Relaxed structures: PbTe

Films of PbTe with (010) faces were cut to different thicknesses. Each has the bulk's composition, and bare surfaces. The in-plane lattice was held at the bulk's, and all atoms relaxed.

The (010) surface of PbTe (P63/mmc), 3.9 Å film, relaxed in r2SCAN (VASP):
4
Lattice="4.5441 0 0 0 7.9306 0 0 0 15.5635" pbc="T T F"
Te 3.408 5.948 6.848
Pb 1.136 0 7.782
Pb 1.136 3.965 7.782
Te 3.408 1.983 8.716

The (010) surface of PbTe (P63/mmc), 3.9 Å film, relaxed in PBEsol (GPAW):
4
Lattice="4.4595 0 0 0 7.8339 0 0 0 15.5635" pbc="T T F"
Te 3.345 5.875 6.875
Pb 1.115 0 7.782
Pb 1.115 3.917 7.782
Te 3.345 1.958 8.688

The (010) surface of PbTe (P63/mmc), 7.7 Å film, relaxed in r2SCAN (VASP):
8
Lattice="4.5441 0 0 0 7.9306 0 0 0 19.4327" pbc="T T F"
Te 3.408 5.948 6.456
Pb 1.136 4.147 7.776
Pb 1.136 7.749 7.776
Te 3.408 1.983 9.202
Te 1.136 5.948 10.231
Pb 3.408 0.181 11.657
Pb 3.408 3.784 11.657
Te 1.136 1.983 12.977

The (010) surface of PbTe (P63/mmc), 7.7 Å film, relaxed in PBEsol (GPAW):
8
Lattice="4.4595 0 0 0 7.8339 0 0 0 19.4327" pbc="T T F"
Te 3.345 5.875 6.507
Pb 1.115 4.082 7.81
Pb 1.115 7.669 7.81
Te 3.345 1.958 9.183
Te 1.115 5.875 10.25
Pb 3.345 0.165 11.623
Pb 3.345 3.752 11.623
Te 1.115 1.958 12.925

The (010) surface of PbTe (P63/mmc), 11.6 Å film, relaxed in r2SCAN (VASP):
12
Lattice="4.5441 0 0 0 7.9306 0 0 0 23.3019" pbc="T T F"
Te 3.408 5.948 6.517
Pb 1.136 4.093 7.761
Pb 1.136 7.803 7.761
Te 3.408 1.983 9.104
Te 1.136 5.948 10.291
Pb 3.408 0 11.651
Pb 3.408 3.965 11.651
Te 1.136 1.983 13.011
Te 3.408 5.948 14.198
Pb 1.136 0.128 15.541
Pb 1.136 3.837 15.541
Te 3.408 1.983 16.785

The (010) surface of PbTe (P63/mmc), 11.6 Å film, relaxed in PBEsol (GPAW):
12
Lattice="4.4595 0 0 0 7.8339 0 0 0 23.3019" pbc="T T F"
Te 3.345 5.875 6.598
Pb 1.115 4.027 7.818
Pb 1.115 7.724 7.818
Te 3.345 1.958 9.141
Te 1.115 5.875 10.311
Pb 3.345 0 11.651
Pb 3.345 3.917 11.651
Te 1.115 1.958 12.99
Te 3.345 5.875 14.16
Pb 1.115 0.11 15.484
Pb 1.115 3.807 15.484
Te 3.345 1.958 16.704

The (010) surface of PbTe (P63/mmc), 15.5 Å film, relaxed in r2SCAN (VASP):
16
Lattice="4.5441 0 0 0 7.9306 0 0 0 27.1711" pbc="T T F"
Te 3.408 5.948 6.422
Pb 1.136 4.118 7.698
Pb 1.136 7.778 7.698
Te 3.408 1.983 9.044
Te 1.136 5.948 10.208
Pb 3.408 0.082 11.556
Pb 3.408 3.883 11.556
Te 1.136 1.983 12.906
Te 3.408 5.948 14.265
Pb 1.136 4.047 15.615
Pb 1.136 7.849 15.615
Te 3.408 1.983 16.963
Te 1.136 5.948 18.127
Pb 3.408 0.153 19.473
Pb 3.408 3.813 19.473
Te 1.136 1.983 20.749

The (010) surface of PbTe (P63/mmc), 15.5 Å film, relaxed in PBEsol (GPAW):
16
Lattice="4.4595 0 0 0 7.8339 0 0 0 27.1711" pbc="T T F"
Te 3.345 5.875 6.557
Pb 1.115 4.049 7.805
Pb 1.115 7.702 7.805
Te 3.345 1.958 9.116
Te 1.115 5.875 10.292
Pb 3.345 0.068 11.608
Pb 3.345 3.849 11.608
Te 1.115 1.958 12.945
Te 3.345 5.875 14.226
Pb 1.115 3.985 15.563
Pb 1.115 7.766 15.563
Te 3.345 1.958 16.879
Te 1.115 5.875 18.055
Pb 3.345 0.132 19.366
Pb 3.345 3.785 19.366
Te 1.115 1.958 20.614
